Relaxed structures: InAl3AsBi3

In InAl3AsBi3, every Al atom was replaced by B or Ga. Each began in the structure of InAl3AsBi3, and the atoms and the lattice relaxed within its symmetry.

InAl3AsBi3 (Amm2), relaxed in BEEF-vdW (VASP):
{"group": "Amm2", "cell": {"a": 4.549, "b": 9.025, "c": 12.827}, "sites": [["Al", "2a", 0, 0, 0.5022], ["Al", "4e", 0.5, 0.2329, 0.2438], ["As", "2b", 0.5, 0, 0.1331], ["Bi", "2b", 0.5, 0, 0.6273], ["Bi", "4d", 0, 0.2399, 0.3696], ["In", "2a", 0, 0, 0.0106]]}

InAl3AsBi3 (Amm2), relaxed in HISS (our DFT code):
{"group": "Amm2", "cell": {"a": 4.42, "b": 8.804, "c": 12.499}, "sites": [["Al", "2a", 0, 0, 0.5011], ["Al", "4e", 0.5, 0.2354, 0.244], ["As", "2b", 0.5, 0, 0.1328], ["Bi", "2b", 0.5, 0, 0.6265], ["Bi", "4d", 0, 0.242, 0.3705], ["In", "2a", 0, 0, 0.0105]]}

InAl3AsBi3 (Amm2), relaxed in HSE06 (our DFT code):
{"group": "Amm2", "cell": {"a": 4.443, "b": 8.871, "c": 12.516}, "sites": [["Al", "2a", 0, 0, 0.5022], ["Al", "4e", 0.5, 0.2346, 0.2439], ["As", "2b", 0.5, 0, 0.1323], ["Bi", "2b", 0.5, 0, 0.6277], ["Bi", "4d", 0, 0.2403, 0.3705], ["In", "2a", 0, 0, 0.0092]]}

InB3AsBi3 (Amm2), relaxed in PBEsol (our DFT code):
{"group": "Amm2", "cell": {"a": 3.952, "b": 7.95, "c": 11.415}, "sites": [["As", "2b", 0.5, 0, 0.1535], ["B", "2a", 0, 0, 0.4958], ["B", "4e", 0.5, 0.2273, 0.2447], ["Bi", "2b", 0.5, 0, 0.6209], ["Bi", "4d", 0, 0.2283, 0.3634], ["In", "2a", 0, 0, 0.0136]]}

InB3AsBi3 (Amm2), relaxed in HISS (our DFT code):
{"group": "Amm2", "cell": {"a": 3.951, "b": 7.852, "c": 11.305}, "sites": [["As", "2b", 0.5, 0, 0.1528], ["B", "2a", 0, 0, 0.494], ["B", "4e", 0.5, 0.2301, 0.2458], ["Bi", "2b", 0.5, 0, 0.6186], ["Bi", "4d", 0, 0.2322, 0.3635], ["In", "2a", 0, 0, 0.0162]]}

InB3AsBi3 (Amm2), relaxed in HSE06 (our DFT code):
{"group": "Amm2", "cell": {"a": 3.962, "b": 7.939, "c": 11.418}, "sites": [["As", "2b", 0.5, 0, 0.1539], ["B", "2a", 0, 0, 0.4941], ["B", "4e", 0.5, 0.2284, 0.245], ["Bi", "2b", 0.5, 0, 0.6198], ["Bi", "4d", 0, 0.2299, 0.3639], ["In", "2a", 0, 0, 0.0145]]}

InGa3AsBi3 (Amm2), relaxed in HISS (our DFT code):
{"group": "Amm2", "cell": {"a": 4.415, "b": 8.793, "c": 12.499}, "sites": [["As", "2b", 0.5, 0, 0.1336], ["Bi", "2b", 0.5, 0, 0.6252], ["Bi", "4d", 0, 0.243, 0.3707], ["Ga", "2a", 0, 0, 0.499], ["Ga", "4e", 0.5, 0.2363, 0.2442], ["In", "2a", 0, 0, 0.0125]]}

InGa3AsBi3 (Amm2), relaxed in HSE06 (our DFT code):
{"group": "Amm2", "cell": {"a": 4.45, "b": 8.861, "c": 12.588}, "sites": [["As", "2b", 0.5, 0, 0.1336], ["Bi", "2b", 0.5, 0, 0.6252], ["Bi", "4d", 0, 0.243, 0.3707], ["Ga", "2a", 0, 0, 0.499], ["Ga", "4e", 0.5, 0.2364, 0.2442], ["In", "2a", 0, 0, 0.0125]]}

InGa3AsBi3 (Amm2), held on the lattice of InAl3AsBi3, relaxed in r2SCAN (our DFT code):
{"group": "Amm2", "cell": {"a": 4.468, "b": 8.868, "c": 12.596}, "sites": [["As", "2b", 0.5, 0, 0.1332], ["Bi", "2b", 0.5, 0, 0.6253], ["Bi", "4d", 0, 0.2425, 0.3704], ["Ga", "2a", 0, 0, 0.5], ["Ga", "4e", 0.5, 0.2351, 0.2441], ["In", "2a", 0, 0, 0.0126]]}

InGa3AsBi3 (Amm2), held on the lattice of InAl3AsBi3, relaxed in PBEsol (our DFT code):
{"group": "Amm2", "cell": {"a": 4.457, "b": 8.844, "c": 12.545}, "sites": [["As", "2b", 0.5, 0, 0.1322], ["Bi", "2b", 0.5, 0, 0.6257], ["Bi", "4d", 0, 0.2423, 0.3701], ["Ga", "2a", 0, 0, 0.501], ["Ga", "4e", 0.5, 0.2344, 0.2442], ["In", "2a", 0, 0, 0.0125]]}

InGa3AsBi3 (Amm2), held on the lattice of InAl3AsBi3, relaxed in HSE06 (our DFT code):
{"group": "Amm2", "cell": {"a": 4.442, "b": 8.87, "c": 12.522}, "sites": [["As", "2b", 0.5, 0, 0.1334], ["Bi", "2b", 0.5, 0, 0.6256], ["Bi", "4d", 0, 0.2428, 0.3706], ["Ga", "2a", 0, 0, 0.4992], ["Ga", "4e", 0.5, 0.2362, 0.2442], ["In", "2a", 0, 0, 0.0121]]}
